Relaxed structures: KFe2S3

In KFe2S3, one S atom in 12 (4-fold site) was replaced by P, Cl or Se. All runs used one cell of 24 atoms, in which the atoms and the lattice relaxed.

KFe2S3 (Cmcm), relaxed in r2SCAN (our DFT code) (doubtful):
{"group": "Cmcm", "cell": {"a": 8.701, "b": 10.938, "c": 5.106}, "sites": [["Fe", "8e", 0.1446, 0, 0], ["K", "4c", 0, 0.3257, 0.25], ["S", "4c", 0, 0.1098, 0.75], ["S", "8g", 0.2205, 0.391, 0.75]]}

KFe2S3 (Cmcm), relaxed in PBE (SIESTA) (doubtful):
{"group": "Cmcm", "cell": {"a": 8.793, "b": 11.117, "c": 5.169}, "sites": [["Fe", "8e", 0.1454, 0, 0], ["K", "4c", 0, 0.3233, 0.25], ["S", "4c", 0, 0.1102, 0.75], ["S", "8g", 0.2178, 0.3921, 0.75]]}

KFe2S3 (Cmcm), relaxed in LDA (CP2K) (doubtful):
{"group": "Cmcm", "cell": {"a": 8.307, "b": 10.415, "c": 5.048}, "sites": [["Fe", "8e", 0.15, 0, 0], ["K", "4c", 0, 0.3218, 0.25], ["S", "4c", 0, 0.1146, 0.75], ["S", "8g", 0.2074, 0.3882, 0.75]]}

Cl substituting for S (4-fold site) in KFe2S3 (Cmcm), 1 in 12, spin-polarized, relaxed in PBEsol (our DFT code) (doubtful):
{"group": "Imm2", "cell": {"a": 8.864, "b": 10.226, "c": 10.888}, "sites": [["Cl", "2b", 0, 0.5, 0.86], ["Fe", "8e", 0.143, 0.3747, 0.0063], ["Fe", "8e", 0.1434, 0.1244, 0.995], ["K", "2a", 0, 0, 0.3225], ["K", "2b", 0, 0.5, 0.3307], ["K", "4d", 0, 0.2409, 0.668], ["S", "2a", 0, 0, 0.8862], ["S", "4c", 0.217, 0.5, 0.6004], ["S", "4c", 0.2307, 0, 0.6309], ["S", "4d", 0, 0.2417, 0.1144], ["S", "8e", 0.2189, 0.247, 0.392]]}
